Relaxed structures: Ta6W5Al

One point defect at a time was put into Ta6W5Al: Ta vacancy (next to 2 Al, 6 Ta and 6 W); Ta vacancy (next to 1 Al, 6 Ta and 7 W). The perfect cell has 24 atoms. Its lattice was held, and the atoms relaxed.

A neutral Ta vacancy (next to 2 Al, 6 Ta and 6 W) in Ta6W5Al (C2/m), 24-atom cell, relaxed in r2SCAN:
23
Lattice="4.5486 6.4573 0 -4.5486 6.4573 0 2.2743 -3.2287 6.8672" pbc="T T T"
Ta -0.004 1.599 0
Ta -0.002 4.873 0
W -2.202 6.549 0
W 2.202 6.539 0
Al -2.147 9.594 0
Al 2.129 9.573 0
Ta 0.001 11.412 0
W 0 9.635 2.144
W 0.002 3.237 2.228
Ta 2.254 1.596 2.341
Ta -2.282 4.854 2.256
Ta 2.284 4.858 2.283
W 0.01 6.491 2.284
W 4.545 6.458 2.299
Ta 2.297 8.047 2.343
Ta -0.021 4.824 4.526
Ta 4.571 4.818 4.524
W 2.276 0.008 4.639
Ta -0.008 1.625 4.611
W 2.285 3.263 4.583
Ta 0.009 8.087 4.585
W 2.27 9.687 4.569
W 2.274 6.407 4.724

A neutral Ta vacancy (next to 2 Al, 6 Ta and 6 W) in Ta6W5Al (C2/m), 24-atom cell, relaxed in PBEsol:
23
Lattice="4.5226 6.43 0 -4.5226 6.43 0 2.2613 -3.215 6.8206" pbc="T T T"
Ta -0.002 1.596 0
Ta -0.004 4.847 0
W -2.196 6.516 0
W 2.195 6.505 0
Al -2.104 9.537 0
Al 2.088 9.517 0
Ta 0 11.371 0
W -0.001 9.604 2.141
W 0.002 3.223 2.217
Ta -2.267 4.835 2.24
W -0.003 0.007 2.285
Ta 2.245 1.59 2.326
Ta 2.269 4.838 2.264
W 0.01 6.466 2.266
Ta 2.279 8.011 2.328
W -2.264 3.222 4.536
Ta -0.016 4.805 4.495
Ta 4.54 4.796 4.493
W 2.263 0.008 4.604
Ta -0.005 1.62 4.581
W 2.271 3.251 4.554
Ta 0.007 8.053 4.556
W 2.261 6.389 4.679

A neutral Ta vacancy (next to 1 Al, 6 Ta and 7 W) in Ta6W5Al (C2/m), 24-atom cell, relaxed in r2SCAN:
23
Lattice="4.5486 6.4573 0 -4.5486 6.4573 0 2.2743 -3.2287 6.8672" pbc="T T T"
Ta -0.009 1.575 0.002
Al 2.274 3.235 0.017
Ta 0.01 4.893 0.024
Ta -0.012 11.352 0.013
W -0.006 9.687 2.222
Ta 2.276 1.588 2.315
W 0.003 3.217 2.254
Ta -2.277 4.855 2.292
Ta 2.277 4.864 2.327
W 0.001 6.457 2.308
Ta 2.276 8.061 2.306
W 0.007 0.023 2.363
Ta 0.004 8.079 4.548
W 2.242 0.013 4.639
W -2.234 3.2 4.563
W 2.232 3.187 4.572
Ta -0.004 4.827 4.56
Ta 4.552 4.808 4.56
W 2.31 6.466 4.635
Al -0.002 0.061 6.773
W -0.011 3.208 6.847
Ta 2.279 4.805 6.845
W 4.553 3.222 6.863

A neutral Ta vacancy (next to 1 Al, 6 Ta and 7 W) in Ta6W5Al (C2/m), 24-atom cell, relaxed in PBEsol:
23
Lattice="4.5226 6.43 0 -4.5226 6.43 0 2.2613 -3.215 6.8206" pbc="T T T"
Ta -0.01 1.567 0.003
Al 2.26 3.218 0.018
Ta 0.011 4.876 0.021
Ta -0.013 11.309 0.016
W 0.006 3.203 2.235
W -0.007 9.643 2.21
W 0.005 0.02 2.346
Ta 2.258 1.579 2.302
Ta -2.263 4.831 2.277
Ta 2.263 4.843 2.313
W 0.001 6.43 2.294
Ta 2.266 8.031 2.289
W -2.227 3.186 4.533
W 2.223 3.175 4.543
Ta -0.004 4.803 4.53
Ta 4.527 4.783 4.527
Ta 0.003 8.044 4.521
W 2.233 0.006 4.61
W 2.295 6.436 4.608
Al -0.001 0.082 6.696
W -0.009 3.192 6.806
W 4.526 3.209 6.819
Ta 2.269 4.784 6.801
